Orthorhombic EuNd2Zn11 from first principles

The starting structure is that of Nd3Zn11 (Immm), with the Nd on one of its sites replaced by Eu.

VASP relaxed the atoms and the lattice in PBE+U, with PBE PAW potentials (Zn, Nd_3, Eu), a 520 eV cutoff, Gaussian smearing of 0.1 eV, U = 6 eV on Eu f and 6×6×6 k-points along the computed cell's own vectors. The spins are collinear and spin–orbit coupling is left out, so no moment has an orbital part. An atom's moment is the part within a sphere round it, so the atoms' moments needn't add up to the cell's. In a test, a search of spin orders like the one below ended with antiparallel spins for three in four known antiferromagnets, and with parallel ones for seven in eight ferromagnets.

Computing times, on virtual CPUs of a shared server
Method | k-points | Work | Runs | Total CPU time
PBE+U (VASP) | 6×6×6 | 1 cell of 14 atoms, relaxed | 6 | 100 h
A total includes any relaxation, mostly from another method's geometry, and further runs for band edges, spin states, other properties or references, whose cells and meshes can differ.

The 4f electrons of Nd are frozen in the core, as in Nd³⁺, so no computed moment includes theirs. By Hund's rules the free ion has 3.27 μB, from spin and orbit together, and a crystal's field can lower that. The PBE+U formation energy is against the pure elements, each relaxed by the same method, and has no fitted corrections. In a test on known compounds, such values lay typically 0.05 eV per atom from measured enthalpies, and over 0.18 in one case of ten. It doesn't show whether the crystal is stable against other compounds.

The crystal is orthorhombic (Immm). Its 14-atom cell in POSCAR format:
EuNd2Zn11
1.0
4.5216 0 0
-2.2608 4.4654 6.6974
2.2608 -4.4654 6.6974
Zn Nd Eu
11 2 1
Direct
0.3567 0.6949 0.9815
0.6433 0.3051 0.0185
0.6433 0.9815 0.6949
0.3567 0.0185 0.3051
0.1821 0.6821 0.3179
0.8179 0.3179 0.6821
0.2843 0.4227 0.854
0.7157 0.5773 0.146
0.7157 0.854 0.4227
0.2843 0.146 0.5773
0.5 0.5 0.5
0 0.2985 0.2985
0 0.7015 0.7015
0 0 0

Spin moments in μB, without the 4f electrons of Nd, in the same order of atoms:
PBE+U: 0.01 0.01 0.01 0.01 0.00 0.00 0.01 0.01 0.01 0.01 0.00 0.03 0.03 6.75

Net spin moment of the 14-atom cell, without the 4f electrons of Nd: PBE+U gives 7.50 μB
Formation energy: PBE+U gives −0.310 eV/atom
Volume: PBE+U gives 19.32 Å³ per atom

In PBE+U the state given has parallel spins, and no gap or one of under 0.1 eV. Its spins started with sizes of 7 μB on Eu. The crystal was first relaxed from a start with parallel spins, and two other patterns of signs were then tried at that geometry. The first state is the one given. The nearest other had antiparallel spins that cancel, and lay 4 meV per atom of Eu above it. So small a difference leaves the true order open. The relaxation kept the symmetry of the atoms and their starting spins. Any distortions of under 0.02 Å were then averaged out.